Relaxed structures: NaCuSe

A uniaxial stress strained NaCuSe along [110]. Positive strain is tensile. The atoms and the rest of the lattice relaxed, so that the only stress is the imposed one.

NaCuSe (P4/nmm), relaxed in PBEsol (Quantum ESPRESSO) (doubtful):
{"group": "P4/nmm", "origin": 2, "cell": {"a": 4.021, "c": 6.81}, "sites": [["Cu", "2b", 0.25, 0.75, 0.5], ["Na", "2c", 0.25, 0.25, 0.8386], ["Se", "2c", 0.25, 0.25, 0.2795]]}

NaCuSe (P4/nmm), relaxed in PBEsol+D3(BJ) (VASP):
{"group": "P4/nmm", "origin": 2, "cell": {"a": 3.944, "c": 6.663}, "sites": [["Cu", "2b", 0.25, 0.75, 0.5], ["Na", "2c", 0.25, 0.25, 0.8414], ["Se", "2c", 0.25, 0.25, 0.2728]]}

NaCuSe (P4/nmm), relaxed in RPBE (SIESTA):
{"group": "P4/nmm", "origin": 2, "cell": {"a": 4.199, "c": 7.036}, "sites": [["Cu", "2b", 0.25, 0.75, 0.5], ["Na", "2c", 0.25, 0.25, 0.8337], ["Se", "2c", 0.25, 0.25, 0.2731]]}

NaCuSe (P4/nmm), -2.4% uniaxial strain along [110], relaxed in PBEsol (Quantum ESPRESSO) (doubtful):
{"group": "Cmme", "cell": {"a": 5.551, "b": 5.751, "c": 6.838}, "sites": [["Cu", "4b", 0.25, 0, 0.5], ["Na", "4g", 0, 0.25, 0.8398], ["Se", "4g", 0, 0.25, 0.2789]]}

NaCuSe (P4/nmm), -2.4% uniaxial strain along [110], relaxed in RPBE (SIESTA):
{"group": "Cmme", "cell": {"a": 5.798, "b": 6.009, "c": 7.074}, "sites": [["Cu", "4b", 0.25, 0, 0.5], ["Na", "4g", 0, 0.25, 0.8341], ["Se", "4g", 0, 0.25, 0.2727]]}

NaCuSe (P4/nmm), -1.2% uniaxial strain along [110], relaxed in PBEsol (Quantum ESPRESSO) (doubtful):
{"group": "Cmme", "cell": {"a": 5.62, "b": 5.722, "c": 6.831}, "sites": [["Cu", "4b", 0.25, 0, 0.5], ["Na", "4g", 0, 0.25, 0.8391], ["Se", "4g", 0, 0.25, 0.2794]]}

NaCuSe (P4/nmm), -1.2% uniaxial strain along [110], relaxed in RPBE (SIESTA):
{"group": "Cmme", "cell": {"a": 5.869, "b": 5.974, "c": 7.055}, "sites": [["Cu", "4b", 0.25, 0, 0.5], ["Na", "4g", 0, 0.25, 0.8339], ["Se", "4g", 0, 0.25, 0.2729]]}

NaCuSe (P4/nmm), +1.2% uniaxial strain along [110], relaxed in PBEsol (Quantum ESPRESSO) (doubtful):
{"group": "Cmme", "cell": {"a": 5.649, "b": 5.756, "c": 6.783}, "sites": [["Cu", "4b", 0.25, 0, 0.5], ["Na", "4g", 0, 0.25, 0.1617], ["Se", "4g", 0, 0.25, 0.7203]]}

NaCuSe (P4/nmm), +1.2% uniaxial strain along [110], relaxed in RPBE (SIESTA):
{"group": "Cmme", "cell": {"a": 5.903, "b": 6.011, "c": 7.017}, "sites": [["Cu", "4b", 0.25, 0, 0.5], ["Na", "4g", 0, 0.25, 0.1664], ["Se", "4g", 0, 0.25, 0.7265]]}

NaCuSe (P4/nmm), +2.4% uniaxial strain along [110], relaxed in PBEsol (Quantum ESPRESSO) (doubtful):
{"group": "Cmme", "cell": {"a": 5.621, "b": 5.824, "c": 6.765}, "sites": [["Cu", "4b", 0.25, 0, 0.5], ["Na", "4g", 0, 0.25, 0.162], ["Se", "4g", 0, 0.25, 0.7198]]}

NaCuSe (P4/nmm), +2.4% uniaxial strain along [110], relaxed in PBEsol+D3(BJ) (VASP):
{"group": "Cmme", "cell": {"a": 5.531, "b": 5.712, "c": 6.621}, "sites": [["Cu", "4b", 0.25, 0, 0.5], ["Na", "4g", 0, 0.25, 0.1597], ["Se", "4g", 0, 0.25, 0.7262]]}

NaCuSe (P4/nmm), +2.4% uniaxial strain along [110], relaxed in r2SCAN (GPAW):
{"group": "Cmme", "cell": {"a": 5.682, "b": 5.881, "c": 6.8}, "sites": [["Cu", "4b", 0.25, 0, 0.5], ["Na", "4g", 0, 0.25, 0.1626], ["Se", "4g", 0, 0.25, 0.7225]]}

NaCuSe (P4/nmm), +2.4% uniaxial strain along [110], relaxed in RPBE (SIESTA):
{"group": "Cmme", "cell": {"a": 5.881, "b": 6.083, "c": 6.992}, "sites": [["Cu", "4b", 0.25, 0, 0.5], ["Na", "4g", 0, 0.25, 0.1666], ["Se", "4g", 0, 0.25, 0.726]]}

NaCuSe (P4/nmm), +2.4% uniaxial strain along [110], other dimensions held, relaxed in PBEsol (Quantum ESPRESSO) (doubtful):
{"group": "Cmme", "cell": {"a": 5.688, "b": 5.824, "c": 6.812}, "sites": [["Cu", "4b", 0.25, 0, 0.5], ["Na", "4g", 0, 0.25, 0.1632], ["Se", "4g", 0, 0.25, 0.7178]]}

NaCuSe (P4/nmm), +2.4% uniaxial strain along [110], other dimensions held, relaxed in RPBE (SIESTA):
{"group": "Cmme", "cell": {"a": 5.94, "b": 6.083, "c": 7.035}, "sites": [["Cu", "4b", 0.25, 0, 0.5], ["Na", "4g", 0, 0.25, 0.1676], ["Se", "4g", 0, 0.25, 0.7247]]}
